Relaxed structures: Nb4AsP3

The amount of Hf in Nb4AsP3 was varied, by putting it in place of one Nb atom (site 2 of 3) in cells of 32, 16 and 8 atoms. In each cell the atoms and the lattice relaxed.

Hf substituting for Nb (site 2 of 3) in Nb4AsP3 (C2), 6.25% Hf, relaxed in PBE (GPAW):
32
Lattice="2.4013 -5.7765 4.7889 2.4013 5.7765 4.7889 -9.567 0 -0.019" pbc="T T T"
As -4.772 0.981 2.343
Nb -7.165 -0.024 2.386
Nb -2.378 -0.027 2.379
As 0.008 0.968 2.394
Nb -5.951 -2.87 3.602
Nb -1.157 -2.871 3.608
P -3.546 -1.951 3.552
P 1.217 -1.932 3.586
Nb -3.555 2.921 3.599
Nb 1.222 2.914 3.622
P -5.965 3.841 3.564
P -1.182 3.839 3.571
P -4.774 -4.838 4.775
P 0.01 -4.838 4.784
Hf -4.774 -0.02 4.775
Nb 0.01 -0.023 4.784
P -2.344 0.96 4.773
P 2.363 0.96 4.795
Nb -2.382 5.747 4.766
Nb 2.401 5.747 4.802
Nb -3.597 -2.87 5.947
Nb -5.993 2.921 5.95
Nb -1.203 2.914 5.946
Nb 1.177 -2.871 5.96
P -6.002 -1.951 5.997
P -1.198 -1.932 5.982
P -3.583 3.841 5.985
P 1.201 3.839 5.998
Nb -2.383 -0.024 7.164
Nb 2.397 -0.027 7.189
As -4.776 0.981 7.206
As 0.011 0.968 7.175

Hf substituting for Nb (site 2 of 3) in Nb4AsP3 (C2), 12.5% Hf, relaxed in PBE (GPAW):
16
Lattice="-2.3952 5.8054 -0.0004 4.7907 0.0005 -4.7916 -4.792 -0.0003 -4.7928" pbc="T T T"
Nb -1.223 2.927 -8.42
As 0.003 0.985 -7.221
Nb -0.002 5.771 -7.188
Nb -3.582 2.925 -5.97
Nb 1.232 2.921 -5.966
P -1.164 3.837 -6.017
P -2.436 0.966 -4.789
P 2.433 0.961 -4.795
Hf -2.396 5.774 -4.794
Nb 2.395 5.783 -4.79
Nb -1.22 2.92 -3.607
P -3.621 3.844 -3.562
P 1.179 3.864 -3.581
As -0.003 0.987 -2.364
Nb 0.002 5.785 -2.397
P -1.184 3.871 -1.218

Hf substituting for Nb (site 2 of 3) in Nb4AsP3 (C2), 25% Hf, relaxed in PBE (GPAW):
8
Lattice="0.0208 0 -4.81 -4.8119 0 0.0208 -2.4059 5.86 0.0104" pbc="T T T"
Nb -1.212 2.948 -3.615
P -3.64 3.884 -3.553
As -4.801 1.013 -2.384
Nb -4.801 5.831 -2.384
Nb -3.579 2.948 -1.174
P -5.963 3.884 -1.215
P -2.406 0.998 0.01
Hf -2.406 5.809 0.01
